Monoclinic Na2CdSnSe2S2 from first principles

Na2CdSnSe2S2 was derived from Na2CdSnS4 (C2) by replacing 50% of the S by Se in an ordered pattern.

The geometry is from r2SCAN (our DFT code, 500 eV cutoff) under symmetry constraints. Single-point runs followed with the hybrid HSE06 (VASP). Values from PBEsol (our DFT code) follow a separate relaxation.

Computing times, on virtual CPUs of a shared AMD EPYC server
Method | k-points | One run
r2SCAN (our DFT code) | 5×5×5 | 89 s on 1 CPU
PBEsol (our DFT code) | 5×5×5 | 58 s on 1 CPU
r2SCAN+D3(BJ) (our DFT code) | 5×5×5 | 54 s on 1 CPU
HSE06 (VASP) | 3×3×3 | not given
DSH (VASP) | 3×3×3 | not given
One run is the wall time to compute the 8-atom cell from scratch, at fixed geometry with those k-points, plus any analysis of its bands, orbitals and charges, which differs between methods. One run of DSH (VASP) leaves out the run for its permittivity.

The formation energy's elemental references include the S8 molecule.

{"space_group": "C2 (No. 5)", "abc_angstrom": [9.255, 10.439, 6.547], "angles": [90, 133.97, 90], "sites": [["Na", "2a", 0, 0.0107, 0], ["Na", "2b", 0, 0.2246, 0.5], ["S", "4c", 0.2952, 0.1133, 0.5294], ["Se", "4c", 0.2634, 0.3631, 0.0422], ["Cd", "2a", 0, 0.4958, 0], ["Sn", "2b", 0, 0.7373, 0.5]]}

Property | r2SCAN | HSE06 | PBEsol
Band gap (eV) | 2.14 | 2.67 | 1.58
Formation energy (eV/atom) | −0.926 | n/a | −0.744
Volume per atom (Å³) | 28.45 | n/a | 27.95
Mean static permittivity | 7.7 | n/a | 8.5
Bulk modulus (GPa) | n/a | n/a | 24
Harmonic-mean electron mass (m_e) | 0.293 | n/a | 0.246

In r2SCAN the gap is direct; the valence edge is mainly Se p and S p. The hybrid DSH in the program VASP disagrees on the band gap, giving 3.46 eV. VdW-DF3-opt1 in the program Quantum ESPRESSO has no result, as its relaxation didn't settle in 14 steps. Local-orbital optB88-vdW in the program CP2K has no result, as its relaxation didn't settle in 14 steps.

At 0 K, r2SCAN finds no imaginary vibration at the zone centre.